Computed properties of CaNiCoC2 (I-4m2)

This crystal was derived from CaFeCoC2 (I-4m2) by replacing Fe by Ni.

Our DFT code relaxed the cell in r2SCAN, with our DFT code's soft PAW datasets, plane waves to 500 eV, Gaussian smearing of 0.1 eV. A copy was also relaxed with the hybrid HSE06 (our DFT code) and PBEsol (our DFT code).

Computing times, on virtual CPUs of a shared AMD EPYC server
Method | k-points | One run
r2SCAN (our DFT code) | 11×11×11 | 46 s on 1 CPU
PBEsol (our DFT code) | 11×11×11 | 31 s on 1 CPU
r2SCAN+rVV10 (VASP) | 11×11×11 | not given
MS-PBEl (VASP) | 11×11×11 | not given
HSE06 (our DFT code) | 9×9×9 | 96 s on 4 CPUs
HISS (our DFT code) | 9×9×9 | 1.8 min on 4 CPUs
RPA@r2SCAN (VASP) | n/a | not given
One run is the wall time to compute the 5-atom cell from scratch, at fixed geometry with those k-points, plus any analysis of its bands, orbitals and charges, which differs between methods. The RPA's time for a cell covers about twenty starts of its program, on the primitive cell and several k-meshes, which count as one run.

The properties listed below are for a state with no moment on Co or Ni. The formation energy's elemental references include diamond-cubic C. HSE06 tends to make a metal's bands too wide and its moments too large, so a GGA is often nearer to measurement. The density of states is a broadened average over interpolated bands, and can be 20% or more from the value at the Fermi level itself.

Formation energy (eV/atom): r2SCAN gives 0.026, HSE06 gives 0.313, PBEsol gives 0.016
Volume per atom (Å³): r2SCAN gives 11.48, HSE06 gives 11.35, PBEsol gives 11.27
Bulk modulus (GPa): r2SCAN gives 140, HSE06 gives 131, PBEsol gives 138
Density of states at E_F (states/eV per atom): r2SCAN gives 0.63, HSE06 gives 0.35, PBEsol gives 0.68
Shear modulus (GPa): r2SCAN gives 50, HSE06 gives 59, PBEsol gives 53
Debye temperature from elasticity (K): r2SCAN gives 456, HSE06 gives 492, PBEsol gives 469

It has no band gap in r2SCAN, and the states at the Fermi level are mainly Co d, C p and Ni d. It has none in HSE06 or HISS either.

At 0 K, PBEsol finds no imaginary vibration at the zone centre. In r2SCAN it is unstable against its elements. The RPA's numerical error is about 5 meV per atom in a crystal with a clear gap and 15 in one without, or at times three times that, so it doesn't resolve smaller differences. Its formation energies count from magnetic elements whose own energies can be 0.1 to 0.2 eV per atom off. In RPA@r2SCAN (VASP), at the r2SCAN geometry, this crystal's formation energy from the elements is 0.156 eV/atom.

The crystal is tetragonal, I-4m2 (No. 119), with a = 3.322 Å, c = 10.402 Å. Its sites are C 4e (0, 0, 0.3466); Ca 2a (0, 0, 0); Ni 2c (0, 1/2, 1/4); Co 2d (1/2, 0, 1/4).